Relaxed structures: ZnGaAlSe3Te

One point defect at a time was put into ZnGaAlSe3Te: Al-on-Zn antisite; Zn-on-Ga antisite; Se vacancy (site 1 of 3). The perfect cell has 35 atoms. Its lattice was held, and the atoms relaxed.

A neutral Al-on-Zn antisite in ZnGaAlSe3Te (P1), 35-atom cell, relaxed in r2SCAN:
35
Lattice="-8.4163 -2.753 5.5822 3.0727 -8.4677 5.5831 8.5211 2.9567 5.5906" pbc="T T T"
Ga 0.029 -2.835 2.77
Te 1.556 -1.135 4.047
Se -1.402 -4.282 4.142
Al 0.049 -5.485 5.628
Al -8.408 -2.758 5.587
Zn -2.727 -2.777 5.593
Zn 2.977 -2.734 5.582
Al 5.622 0.204 5.559
Se -1.219 -6.98 7.014
Se 4.44 -6.998 6.959
Se -4.23 -4.125 7.029
Se 1.452 -4.089 6.99
Se -1.317 -1.291 7.016
Se 4.379 -1.249 7.005
Se 7.054 1.612 6.974
Ga -2.737 -5.57 8.312
Ga 2.833 0.191 8.272
Ga 2.885 -5.557 8.351
Te -1.025 -9.636 9.603
Te -1.182 -3.929 9.617
Te 4.488 -3.879 9.601
Te 10.171 -3.938 9.631
Se -4.106 -7.002 9.729
Se 7.227 -6.993 9.733
Se 1.523 -7.036 9.753
Se 1.444 -1.265 9.789
Al -2.632 -8.274 11.136
Al 3.011 -8.261 11.189
Zn 0.201 -5.526 11.189
Zn 5.88 -5.473 11.165
Al 2.915 -2.583 11.235
Se -1.299 -6.901 12.609
Se 4.379 -6.838 12.581
Se 1.624 -4.059 12.612
Ga 0.199 -8.37 13.865

A neutral Al-on-Zn antisite in ZnGaAlSe3Te (P1), 35-atom cell, relaxed in PBEsol:
35
Lattice="-8.3229 -2.7249 5.5551 3.0328 -8.3624 5.5566 8.4236 2.9192 5.5556" pbc="T T T"
Al 0.005 -0.007 0.01
Ga 0.025 -2.803 2.758
Te 1.58 -1.099 3.997
Se -1.431 -4.261 4.094
Se 4.06 1.42 4.099
Al 5.552 0.195 5.528
Al 0.044 -5.42 5.6
Zn -2.695 -2.747 5.564
Zn 2.943 -2.707 5.555
Se -1.18 -6.938 7.003
Se 4.421 -6.938 6.965
Se -4.21 -4.031 7.015
Se 1.406 -3.995 6.983
Se -1.274 -1.315 6.995
Se 4.351 -1.279 6.996
Se 6.935 1.623 6.973
Ga 2.795 0.182 8.228
Ga -2.713 -5.507 8.272
Ga 2.849 -5.485 8.307
Te -0.987 -9.494 9.536
Te -1.133 -3.855 9.542
Te 10.09 -3.852 9.549
Te 4.474 -3.813 9.526
Se -4.115 -6.954 9.653
Se 1.462 -6.978 9.666
Se 1.386 -1.293 9.698
Al -2.611 -8.167 11.083
Al 2.973 -8.161 11.124
Zn 0.197 -5.462 11.125
Zn 5.815 -5.416 11.108
Al 2.881 -2.554 11.169
Se 4.298 -6.716 12.54
Se -1.312 -6.77 12.566
Se 1.628 -4.053 12.564
Ga 0.19 -8.272 13.796

A neutral Zn-on-Ga antisite in ZnGaAlSe3Te (P1), 35-atom cell, relaxed in r2SCAN:
35
Lattice="-8.4163 -2.753 5.5822 3.0727 -8.4677 5.5831 8.5211 2.9567 5.5906" pbc="T T T"
Ga -0.036 -2.801 2.713
Te 1.5 -1.162 4.035
Se -1.418 -4.248 4.114
Se 4.179 1.468 4.17
Al 0.067 -5.471 5.58
Zn 2.916 -2.763 5.579
Zn -2.715 -2.747 5.595
Al 5.64 0.199 5.604
Se -1.202 -6.956 7.014
Se 4.489 -7.007 6.979
Se -4.214 -4.107 7.031
Se 1.418 -4.102 6.974
Se -1.342 -1.275 7.047
Se 4.343 -1.285 7.007
Se 7.033 1.598 6.99
Zn 2.895 -5.612 8.181
Ga -2.731 -5.568 8.298
Ga 2.858 0.142 8.302
Te -1.04 -9.627 9.609
Te -1.187 -3.947 9.64
Te 10.149 -3.946 9.615
Se -4.1 -6.981 9.725
Te 4.419 -4.012 9.651
Se 1.49 -1.281 9.722
Se 1.596 -6.956 9.804
Zn -5.301 -11.198 11.147
Al -2.675 -8.281 11.178
Al 3.008 -8.25 11.214
Zn 0.226 -5.519 11.217
Zn 5.923 -5.482 11.194
Al 2.93 -2.533 11.196
Se -1.308 -6.895 12.621
Se 4.44 -6.888 12.617
Se 1.606 -3.989 12.615
Ga 0.19 -8.338 13.89

A neutral Zn-on-Ga antisite in ZnGaAlSe3Te (P1), 35-atom cell, relaxed in PBEsol:
35
Lattice="-8.3229 -2.7249 5.5551 3.0328 -8.3624 5.5566 8.4236 2.9192 5.5556" pbc="T T T"
Ga -0.036 -2.771 2.702
Te 1.524 -1.125 3.989
Se -1.445 -4.229 4.07
Se 4.089 1.422 4.117
Al 0.063 -5.403 5.555
Zn -2.684 -2.72 5.566
Zn 2.883 -2.728 5.554
Al 5.573 0.197 5.569
Se 4.455 -6.954 6.982
Se -1.165 -6.914 7.005
Se -4.197 -4.019 7.02
Se 1.378 -4.015 6.975
Se -1.298 -1.303 7.031
Se 4.318 -1.309 6.994
Se 6.927 1.618 6.977
Zn 2.859 -5.54 8.156
Ga -2.707 -5.504 8.254
Ga 2.819 0.14 8.257
Te -0.997 -9.483 9.541
Te 10.071 -3.874 9.543
Te -1.138 -3.878 9.566
Te 4.409 -3.931 9.562
Se 1.424 -1.3 9.642
Se -4.101 -6.928 9.654
Se 1.522 -6.912 9.71
Zn -5.245 -11.069 11.1
Al -2.652 -8.184 11.125
Al 2.965 -8.147 11.146
Zn 5.848 -5.415 11.128
Al 2.895 -2.509 11.126
Zn 0.224 -5.462 11.153
Se -1.322 -6.77 12.58
Se 4.355 -6.761 12.571
Se 1.611 -3.988 12.568
Ga 0.183 -8.24 13.815

A neutral Se vacancy (site 1 of 3) in ZnGaAlSe3Te (P1), 35-atom cell, relaxed in r2SCAN:
34
Lattice="-8.4163 -2.753 5.5822 3.0727 -8.4677 5.5831 8.5211 2.9567 5.5906" pbc="T T T"
Ga 0.007 -2.818 2.764
Te 1.596 -1.279 4.098
Se -1.324 -4.265 4.193
Zn -2.728 -2.733 5.538
Zn -8.36 -2.755 5.588
Al 5.608 0.262 5.583
Al 0.133 -5.524 5.68
Zn 2.905 -2.886 5.784
Se -1.33 -1.019 6.723
Se 4.535 -7.08 7.043
Se -4.215 -4.139 6.961
Se 4.341 -1.223 7.003
Se 7.066 1.571 7.021
Se -1.207 -6.973 7.064
Se 1.593 -4.426 7.215
Ga 2.786 0.181 8.24
Ga -2.779 -5.579 8.294
Ga 2.949 -6.106 8.76
Te -1.242 -3.83 9.514
Te -1.114 -9.632 9.59
Te 4.428 -4.015 9.57
Te 10.21 -3.921 9.639
Se 7.305 -6.915 9.686
Se 1.459 -1.276 9.671
Se -4.123 -6.974 9.766
Al 3.05 -7.992 10.808
Al 2.921 -2.555 11.108
Al -2.718 -8.312 11.189
Zn 5.953 -5.413 11.156
Zn -0.194 -5.149 11.433
Se 4.423 -6.838 12.475
Se -1.319 -6.899 12.593
Se 1.606 -4.015 12.57
Ga 0.294 -8.271 13.838

A neutral Se vacancy (site 1 of 3) in ZnGaAlSe3Te (P1), 35-atom cell, relaxed in PBEsol:
34
Lattice="-8.3229 -2.7249 5.5551 3.0328 -8.3624 5.5566 8.4236 2.9192 5.5556" pbc="T T T"
Ga 0.003 -2.789 2.752
Se -1.356 -4.249 4.146
Te 1.601 -1.238 4.066
Zn -2.7 -2.709 5.514
Al 5.549 0.249 5.548
Al 0.125 -5.459 5.647
Zn -8.268 -2.731 5.564
Zn 2.876 -2.846 5.749
Se -1.289 -1.043 6.703
Se 4.501 -7.031 7.041
Se -4.192 -4.047 6.959
Se 4.318 -1.249 6.993
Se 6.961 1.589 7.005
Se -1.17 -6.932 7.05
Se 1.558 -4.337 7.204
Ga 2.745 0.177 8.189
Ga -2.746 -5.516 8.254
Ga 2.892 -6.014 8.707
Te -1.182 -3.766 9.436
Te -1.077 -9.495 9.527
Te 4.409 -3.944 9.487
Se 7.173 -6.868 9.609
Te 10.125 -3.851 9.563
Se 1.398 -1.29 9.595
Se -4.128 -6.92 9.688
Al 2.977 -7.871 10.739
Al 2.889 -2.522 11.047
Al -2.702 -8.219 11.134
Zn 5.882 -5.358 11.092
Zn -0.17 -5.101 11.356
Se 4.334 -6.718 12.427
Se 1.621 -4.007 12.527
Se -1.34 -6.784 12.557
Ga 0.277 -8.183 13.769
